Relaxed structures: SnGe3Si

In SnGe3Si, one Ge atom in 18 (site 4 of 6) was replaced by Al, Ga or As. All runs used one cell of 30 atoms, in which the atoms and the lattice relaxed.

SnGe3Si (Cm), relaxed in r2SCAN (our DFT code):
{"group": "Cm", "cell": {"a": 13.586, "b": 4.104, "c": 10.05, "beta": 119.27}, "sites": [["Ge", "2a", 0.1025, 0.5, 0.6515], ["Ge", "2a", 0.1105, 0.5, 0.4125], ["Ge", "2a", 0.2032, 0, 0.7913], ["Ge", "2a", 0.306, 0.5, 0.4599], ["Ge", "2a", 0.4044, 0, 0.6036], ["Ge", "2a", 0.4835, 0.5, 0.9769], ["Si", "2a", 0.2981, 0.5, 0.2162], ["Si", "2a", 0.395, 0, 0.8378], ["Sn", "2a", 0.1982, 0, 0.0512], ["Sn", "2a", 0.4986, 0.5, 0.2493]]}

SnGe3Si (Cm), relaxed in PBEsol (our DFT code):
{"group": "Cm", "cell": {"a": 13.567, "b": 4.098, "c": 10.035, "beta": 119.27}, "sites": [["Ge", "2a", 0.1025, 0.5, 0.6517], ["Ge", "2a", 0.1104, 0.5, 0.4124], ["Ge", "2a", 0.2033, 0, 0.7914], ["Ge", "2a", 0.3061, 0.5, 0.4602], ["Ge", "2a", 0.4045, 0, 0.6037], ["Ge", "2a", 0.4834, 0.5, 0.9766], ["Si", "2a", 0.2981, 0.5, 0.2162], ["Si", "2a", 0.3951, 0, 0.8378], ["Sn", "2a", 0.1982, 0, 0.0512], ["Sn", "2a", 0.4984, 0.5, 0.2488]]}

SnGe3Si (Cm), relaxed in LDA (VASP):
{"group": "Cm", "cell": {"a": 13.512, "b": 4.085, "c": 9.994, "beta": 119.28}, "sites": [["Ge", "2a", 0.1025, 0.5, 0.6517], ["Ge", "2a", 0.1103, 0.5, 0.4122], ["Ge", "2a", 0.2031, 0, 0.7913], ["Ge", "2a", 0.3062, 0.5, 0.4603], ["Ge", "2a", 0.4045, 0, 0.6037], ["Ge", "2a", 0.4835, 0.5, 0.9768], ["Si", "2a", 0.2981, 0.5, 0.2162], ["Si", "2a", 0.3951, 0, 0.838], ["Sn", "2a", 0.1981, 0, 0.051], ["Sn", "2a", 0.4987, 0.5, 0.249]]}

SnGe3Si (Cm), relaxed in r2SCAN+rVV10 (our DFT code):
{"group": "Cm", "cell": {"a": 13.539, "b": 4.089, "c": 10.016, "beta": 119.27}, "sites": [["Ge", "2a", 0.1024, 0.5, 0.6515], ["Ge", "2a", 0.1106, 0.5, 0.4126], ["Ge", "2a", 0.203, 0, 0.7911], ["Ge", "2a", 0.3062, 0.5, 0.4602], ["Ge", "2a", 0.4045, 0, 0.6036], ["Ge", "2a", 0.4834, 0.5, 0.9767], ["Si", "2a", 0.2981, 0.5, 0.2163], ["Si", "2a", 0.395, 0, 0.8377], ["Sn", "2a", 0.1981, 0, 0.0511], ["Sn", "2a", 0.4987, 0.5, 0.2492]]}

SnGe3Si (Cm), relaxed in HSE06 (our DFT code):
{"group": "Cm", "cell": {"a": 13.6, "b": 4.105, "c": 10.059, "beta": 119.28}, "sites": [["Ge", "2a", 0.1025, 0.5, 0.6516], ["Ge", "2a", 0.1101, 0.5, 0.4121], ["Ge", "2a", 0.2033, 0, 0.7917], ["Ge", "2a", 0.3058, 0.5, 0.4594], ["Ge", "2a", 0.4043, 0, 0.6035], ["Ge", "2a", 0.484, 0.5, 0.9775], ["Si", "2a", 0.2982, 0.5, 0.2157], ["Si", "2a", 0.3952, 0, 0.8381], ["Sn", "2a", 0.1983, 0, 0.0513], ["Sn", "2a", 0.4983, 0.5, 0.2491]]}

Al substituting for Ge (site 4 of 6) in SnGe3Si (Cm), 1 in 18, relaxed in r2SCAN (our DFT code):
30
Lattice="6.8157 -6.1369 0.0223 6.8157 6.1369 0.0223 -4.9282 0 8.7652" pbc="T T T"
Ge 6.898 -2.038 0.232
Ge 0.117 0 0.219
Ge 6.898 2.038 0.232
Si 7.458 -4.072 1.445
Si 7.458 4.072 1.445
Si 7.468 0 1.459
Ge 3.006 -2.048 1.854
Ge 9.845 0 1.86
Ge 3.006 2.048 1.854
Ge 3.705 -4.091 3.056
Al 3.722 0 3.064
Ge 3.705 4.091 3.056
Ge 6.164 -4.09 3.502
Ge 6.171 0 3.491
Ge 6.164 4.09 3.502
Ge 6.823 -2.034 4.751
Ge -0.025 0 4.766
Ge 6.823 2.034 4.751
Ge 2.394 0 5.145
Ge 2.425 -4.072 5.162
Ge 2.425 4.072 5.162
Sn 3.136 -2.018 6.623
Sn -3.691 0 6.587
Sn 3.136 2.018 6.623
Si 5.707 -2.037 6.883
Si -1.14 0 6.89
Si 5.707 2.037 6.883
Sn -0.585 -2.057 8.339
Sn -0.585 2.057 8.339
Sn 6.276 0 8.355

Al substituting for Ge (site 4 of 6) in SnGe3Si (Cm), 1 in 18, relaxed in PBEsol (our DFT code):
30
Lattice="6.8058 -6.1266 0.0231 6.8058 6.1266 0.0231 -4.92 0 8.7483" pbc="T T T"
Ge 6.884 -2.034 0.234
Ge 0.118 0 0.223
Ge 6.884 2.034 0.234
Si 7.444 -4.064 1.444
Si 7.444 4.064 1.444
Si 7.456 0 1.456
Ge 2.999 -2.044 1.851
Ge 9.831 0 1.855
Ge 2.999 2.044 1.851
Ge 3.702 -4.084 3.048
Ge 3.702 4.084 3.048
Al 3.723 0 3.055
Ge 6.154 -4.084 3.497
Ge 6.165 0 3.486
Ge 6.154 4.084 3.497
Ge 6.816 -2.032 4.74
Ge 6.816 2.032 4.74
Ge -0.026 0 4.756
Ge 2.393 0 5.132
Ge 2.425 -4.062 5.154
Ge 2.425 4.062 5.154
Sn 3.135 -2.012 6.616
Sn -3.687 0 6.578
Sn 3.135 2.012 6.616
Si 5.702 -2.033 6.87
Si -1.14 0 6.878
Si 5.702 2.033 6.87
Sn -0.587 -2.054 8.323
Sn 6.27 0 8.339
Sn -0.587 2.054 8.323

Al substituting for Ge (site 4 of 6) in SnGe3Si (Cm), 1 in 18, relaxed in r2SCAN+rVV10 (our DFT code):
30
Lattice="6.7931 -6.1149 0.0228 6.7931 6.1149 0.0228 -4.9111 0 8.736" pbc="T T T"
Ge 6.874 -2.031 0.232
Ge 0.118 0 0.22
Ge 6.874 2.031 0.232
Si 7.432 -4.057 1.441
Si 7.432 4.057 1.441
Si 7.444 0 1.454
Ge 2.996 -2.042 1.849
Ge 2.996 2.042 1.849
Ge 9.814 0 1.855
Ge 3.695 -4.076 3.046
Ge 3.695 4.076 3.046
Al 3.712 0 3.054
Ge 6.143 -4.076 3.492
Ge 6.152 0 3.48
Ge 6.143 4.076 3.492
Ge 6.802 -2.028 4.734
Ge -0.026 0 4.748
Ge 6.802 2.028 4.734
Ge 2.417 -4.056 5.144
Ge 2.385 0 5.127
Ge 2.417 4.056 5.144
Sn 3.126 -2.01 6.603
Sn -3.681 0 6.566
Sn 3.126 2.01 6.603
Si 5.69 -2.03 6.86
Si -1.137 0 6.866
Si 5.69 2.03 6.86
Sn -0.583 -2.05 8.313
Sn 6.258 0 8.33
Sn -0.583 2.05 8.313

Al substituting for Ge (site 4 of 6) in SnGe3Si (Cm), 1 in 18, relaxed in HSE06 (our DFT code):
30
Lattice="6.822 -6.1388 0.0102 6.822 6.1388 0.0102 -4.9485 0 8.7864" pbc="T T T"
Ge 6.904 -2.039 0.213
Ge 0.115 0 0.212
Ge 6.904 2.039 0.213
Si 7.455 -4.075 1.434
Si 7.469 0 1.447
Si 7.455 4.075 1.434
Ge 3.006 -2.05 1.841
Ge 9.853 0 1.838
Ge 3.006 2.05 1.841
Ge 3.702 -4.091 3.056
Al 3.72 0 3.063
Ge 3.702 4.091 3.056
Ge 6.167 -4.092 3.496
Ge 6.178 0 3.482
Ge 6.167 4.092 3.496
Ge 6.82 -2.035 4.753
Ge -0.035 0 4.78
Ge 6.82 2.035 4.753
Ge 2.393 0 5.145
Ge 2.424 -4.073 5.165
Ge 2.424 4.073 5.165
Sn 3.129 -2.019 6.634
Sn -3.704 0 6.611
Sn 3.129 2.019 6.634
Si 5.7 -2.038 6.884
Si -1.154 0 6.903
Si 5.7 2.038 6.884
Sn -0.605 -2.058 8.352
Sn 6.261 0 8.356
Sn -0.605 2.058 8.352

Al substituting for Ge (site 4 of 6) in SnGe3Si (Cm), 1 in 18, relaxed in LDA (CP2K):
30
Lattice="6.7151 -6.0456 0.021 6.7151 6.0456 0.021 -4.8568 0 8.6303" pbc="T T T"
Ge 6.788 -2.008 0.216
Ge 0.111 0 0.205
Ge 6.788 2.008 0.216
Si 7.344 -4.011 1.418
Si 7.358 0 1.43
Si 7.344 4.011 1.418
Ge 2.965 -2.018 1.823
Ge 9.706 0 1.828
Ge 2.965 2.018 1.823
Ge 3.653 -4.03 3.009
Al 3.675 0 3.015
Ge 3.653 4.03 3.009
Ge 6.084 0 3.441
Ge 6.072 -4.03 3.452
Ge 6.072 4.03 3.452
Ge 6.727 -2.006 4.678
Ge -0.024 0 4.694
Ge 6.727 2.006 4.678
Ge 2.393 -4.009 5.087
Ge 2.362 0 5.065
Ge 2.393 4.009 5.087
Sn 3.087 -1.987 6.518
Sn -3.642 0 6.483
Sn 3.087 1.987 6.518
Si 5.617 -2.006 6.783
Si -1.133 0 6.791
Si 5.617 2.006 6.783
Sn -0.581 -2.027 8.21
Sn 6.182 0 8.227
Sn -0.581 2.027 8.21

Ga substituting for Ge (site 4 of 6) in SnGe3Si (Cm), 1 in 18, relaxed in r2SCAN (our DFT code):
30
Lattice="6.807 -6.1316 0.0222 6.807 6.1316 0.0222 -4.9221 0 8.7625" pbc="T T T"
Ge 6.895 -2.038 0.231
Ge 0.115 0 0.217
Ge 6.895 2.038 0.231
Si 7.45 -4.074 1.447
Si 7.45 4.074 1.447
Si 7.451 0 1.459
Ge 3.008 -2.029 1.861
Ge 9.828 0 1.862
Ge 3.008 2.029 1.861
Ge 3.699 -4.083 3.057
Ga 3.721 0 3.062
Ge 3.699 4.083 3.057
Ge 6.156 -4.087 3.501
Ge 6.142 0 3.488
Ge 6.156 4.087 3.501
Ge 6.807 -2.032 4.75
Ge 6.807 2.032 4.75
Ge -0.017 0 4.758
Ge 2.405 0 5.127
Ge 2.417 -4.072 5.159
Ge 2.417 4.072 5.159
Sn 3.131 -2.018 6.615
Sn -3.681 0 6.586
Sn 3.131 2.018 6.615
Si 5.698 -2.039 6.884
Si -1.128 0 6.885
Si 5.698 2.039 6.884
Sn -0.58 -2.053 8.341
Sn -0.58 2.053 8.341
Sn 6.263 0 8.353

Ga substituting for Ge (site 4 of 6) in SnGe3Si (Cm), 1 in 18, relaxed in PBEsol (our DFT code):
30
Lattice="6.7966 -6.1213 0.0226 6.7966 6.1213 0.0226 -4.9139 0 8.7462" pbc="T T T"
Ge 6.881 -2.035 0.233
Ge 0.116 0 0.22
Ge 6.881 2.035 0.233
Si 7.437 -4.066 1.445
Si 7.437 4.066 1.445
Si 7.438 0 1.456
Ge 3.003 -2.024 1.859
Ge 9.812 0 1.857
Ge 3.003 2.024 1.859
Ge 3.695 -4.076 3.048
Ge 3.695 4.076 3.048
Ga 3.719 0 3.053
Ge 6.145 -4.081 3.496
Ge 6.132 0 3.482
Ge 6.145 4.081 3.496
Ge 6.798 -2.029 4.738
Ge -0.017 0 4.749
Ge 6.798 2.029 4.738
Ge 2.405 0 5.113
Ge 2.416 -4.063 5.151
Ge 2.416 4.063 5.151
Sn 3.128 -2.012 6.608
Sn -3.676 0 6.577
Sn 3.128 2.012 6.608
Si 5.691 -2.035 6.87
Si -1.127 0 6.874
Si 5.691 2.035 6.87
Sn -0.583 -2.051 8.325
Sn 6.254 0 8.336
Sn -0.583 2.051 8.325

Ga substituting for Ge (site 4 of 6) in SnGe3Si (Cm), 1 in 18, relaxed in r2SCAN+rVV10 (our DFT code):
30
Lattice="6.7837 -6.109 0.0229 6.7837 6.109 0.0229 -4.9042 0 8.7327" pbc="T T T"
Ge 6.871 -2.031 0.232
Ge 0.116 0 0.218
Ge 6.871 2.031 0.232
Si 7.425 -4.059 1.443
Si 7.425 4.059 1.443
Si 7.426 0 1.455
Ge 2.999 -2.021 1.857
Ge 9.795 0 1.858
Ge 2.999 2.021 1.857
Ge 3.688 -4.067 3.047
Ge 3.688 4.067 3.047
Ga 3.711 0 3.051
Ge 6.133 -4.072 3.49
Ge 6.121 0 3.477
Ge 6.133 4.072 3.49
Ge 6.784 -2.025 4.732
Ge -0.017 0 4.74
Ge 6.784 2.025 4.732
Ge 2.409 -4.056 5.141
Ge 2.397 0 5.107
Ge 2.409 4.056 5.141
Sn 3.119 -2.009 6.595
Sn -3.67 0 6.564
Sn 3.119 2.009 6.595
Si 5.68 -2.031 6.86
Si -1.124 0 6.861
Si 5.68 2.031 6.86
Sn -0.578 -2.045 8.315
Sn 6.243 0 8.327
Sn -0.578 2.045 8.315

Ga substituting for Ge (site 4 of 6) in SnGe3Si (Cm), 1 in 18, relaxed in HSE06 (our DFT code):
30
Lattice="6.8146 -6.1351 0.0103 6.8146 6.1351 0.0103 -4.9429 0 8.7851" pbc="T T T"
Ge 6.901 -2.04 0.213
Ge 0.114 0 0.21
Ge 6.901 2.04 0.213
Si 7.449 -4.076 1.436
Si 7.454 0 1.447
Si 7.449 4.076 1.436
Ge 3.008 -2.035 1.847
Ge 9.839 0 1.84
Ge 3.008 2.035 1.847
Ge 3.697 -4.085 3.057
Ga 3.718 0 3.063
Ge 3.697 4.085 3.057
Ge 6.16 -4.09 3.496
Ge 6.153 0 3.48
Ge 6.16 4.09 3.496
Ge 6.806 -2.033 4.752
Ge -0.028 0 4.775
Ge 6.806 2.033 4.752
Ge 2.403 0 5.132
Ge 2.418 -4.074 5.163
Ge 2.418 4.074 5.163
Sn 3.125 -2.019 6.629
Sn -3.696 0 6.61
Sn 3.125 2.019 6.629
Si 5.693 -2.039 6.885
Si -1.144 0 6.9
Si 5.693 2.039 6.885
Sn -0.602 -2.055 8.354
Sn 6.249 0 8.355
Sn -0.602 2.055 8.354

Ga substituting for Ge (site 4 of 6) in SnGe3Si (Cm), 1 in 18, relaxed in LDA (CP2K):
30
Lattice="6.7058 -6.0418 0.0205 6.7058 6.0418 0.0205 -4.8507 0 8.6275" pbc="T T T"
Ge 6.786 -2.008 0.215
Ge 0.109 0 0.203
Ge 6.786 2.008 0.215
Si 7.337 -4.014 1.419
Si 7.339 0 1.43
Si 7.337 4.014 1.419
Ge 2.967 -2 1.831
Ge 9.687 0 1.83
Ge 2.967 2 1.831
Ge 3.647 -4.023 3.009
Ga 3.67 0 3.013
Ge 3.647 4.023 3.009
Ge 6.053 0 3.438
Ge 6.064 -4.027 3.45
Ge 6.064 4.027 3.45
Ge 6.709 -2.003 4.676
Ge -0.016 0 4.687
Ge 6.709 2.003 4.676
Ge 2.372 0 5.049
Ge 2.385 -4.012 5.083
Ge 2.385 4.012 5.083
Sn 3.081 -1.988 6.509
Sn -3.631 0 6.481
Sn 3.081 1.988 6.509
Si 5.607 -2.008 6.783
Si -1.121 0 6.787
Si 5.607 2.008 6.783
Sn -0.576 -2.023 8.212
Sn 6.167 0 8.224
Sn -0.576 2.023 8.212

As substituting for Ge (site 4 of 6) in SnGe3Si (Cm), 1 in 18, relaxed in r2SCAN (our DFT code):
30
Lattice="6.8041 -6.207 -0.0001 6.8041 6.207 -0.0001 -4.9486 0 8.7708" pbc="T T T"
Ge 6.932 -2.071 0.206
Ge 0.113 0 0.203
Ge 6.932 2.071 0.206
Si 7.42 -4.145 1.421
Si 7.427 0 1.407
Si 7.42 4.145 1.421
Ge 3.001 -2.117 1.82
Ge 9.805 0 1.83
Ge 3.001 2.117 1.82
As 3.674 0 3.05
Ge 3.679 -4.154 3.063
Ge 3.679 4.154 3.063
Ge 6.138 -4.139 3.472
Ge 6.187 0 3.492
Ge 6.138 4.139 3.472
Ge 6.756 -2.087 4.743
Ge -0.046 0 4.719
Ge 6.756 2.087 4.743
Ge 2.386 -4.151 5.15
Ge 2.386 4.151 5.15
Ge 2.379 0 5.183
Sn 3.115 -2.091 6.576
Sn -3.69 0 6.586
Sn 3.115 2.091 6.576
Si 5.673 -2.07 6.887
Si -1.12 0 6.875
Si 5.673 2.07 6.887
Sn -0.572 -2.065 8.318
Sn 6.213 0 8.323
Sn -0.572 2.065 8.318

As substituting for Ge (site 4 of 6) in SnGe3Si (Cm), 1 in 18, relaxed in PBEsol (our DFT code):
30
Lattice="6.7935 -6.1945 -0.0003 6.7935 6.1945 -0.0003 -4.9411 0 8.7592" pbc="T T T"
Ge 6.926 -2.069 0.208
Ge 0.111 0 0.202
Ge 6.926 2.069 0.208
Si 7.407 -4.139 1.419
Si 7.412 0 1.406
Si 7.407 4.139 1.419
Ge 2.995 -2.107 1.816
Ge 9.787 0 1.827
Ge 2.995 2.107 1.816
As 3.669 0 3.046
Ge 3.673 -4.144 3.058
Ge 3.673 4.144 3.058
Ge 6.127 -4.13 3.466
Ge 6.174 0 3.487
Ge 6.127 4.13 3.466
Ge 6.742 -2.082 4.736
Ge -0.046 0 4.707
Ge 6.742 2.082 4.736
Ge 2.38 -4.145 5.143
Ge 2.38 4.145 5.143
Ge 2.377 0 5.178
Sn 3.11 -2.089 6.569
Sn -3.679 0 6.581
Sn 3.11 2.089 6.569
Si 5.664 -2.067 6.879
Si -1.112 0 6.865
Si 5.664 2.067 6.879
Sn -0.568 -2.06 8.308
Sn 6.199 0 8.31
Sn -0.568 2.06 8.308

As substituting for Ge (site 4 of 6) in SnGe3Si (Cm), 1 in 18, relaxed in LDA (VASP):
30
Lattice="6.7675 -6.1756 -0.0019 6.7675 6.1756 -0.0019 -4.9243 0 8.7241" pbc="T T T"
Ge 6.899 -2.063 0.204
Ge 0.11 0 0.2
Ge 6.899 2.063 0.204
Si 7.38 -4.127 1.41
Si 7.383 0 1.396
Si 7.38 4.127 1.41
Ge 2.986 -2.102 1.809
Ge 9.751 0 1.817
Ge 2.986 2.102 1.809
Ge 3.66 -4.132 3.045
As 3.655 0 3.031
Ge 3.66 4.132 3.045
Ge 6.104 -4.117 3.45
Ge 6.148 0 3.47
Ge 6.104 4.117 3.45
Ge 6.714 -2.076 4.712
Ge -0.047 0 4.687
Ge 6.714 2.076 4.712
Ge 2.37 -4.133 5.122
Ge 2.37 4.133 5.122
Ge 2.367 0 5.156
Sn 3.093 -2.083 6.54
Sn 3.093 2.083 6.54
Sn -3.671 0 6.554
Si 5.64 -2.061 6.849
Si -1.11 0 6.839
Si 5.64 2.061 6.849
Sn -0.567 -2.054 8.278
Sn 6.175 0 8.277
Sn -0.567 2.054 8.278

As substituting for Ge (site 4 of 6) in SnGe3Si (Cm), 1 in 18, relaxed in r2SCAN+rVV10 (our DFT code):
30
Lattice="6.7635 -6.2 -0.0008 6.7635 6.2 -0.0008 -4.92 0 8.7181" pbc="T T T"
Ge 6.894 -2.069 0.208
Ge 0.116 0 0.208
Ge 6.894 2.069 0.208
Si 7.374 -4.141 1.41
Si 7.379 0 1.394
Si 7.374 4.141 1.41
Ge 2.985 -2.118 1.812
Ge 9.748 0 1.823
Ge 2.985 2.118 1.812
Ge 3.657 -4.151 3.042
As 3.65 0 3.022
Ge 3.657 4.151 3.042
Ge 6.101 -4.135 3.454
Ge 6.148 0 3.473
Ge 6.101 4.135 3.454
Ge 6.712 -2.084 4.708
Ge -0.047 0 4.684
Ge 6.712 2.084 4.708
Ge 2.369 -4.146 5.12
Ge 2.369 4.146 5.12
Ge 2.365 0 5.151
Sn 3.093 -2.087 6.535
Sn -3.673 0 6.546
Sn 3.093 2.087 6.535
Si 5.642 -2.067 6.845
Si -1.11 0 6.835
Si 5.642 2.067 6.845
Sn -0.568 -2.063 8.267
Sn 6.177 0 8.271
Sn -0.568 2.063 8.267
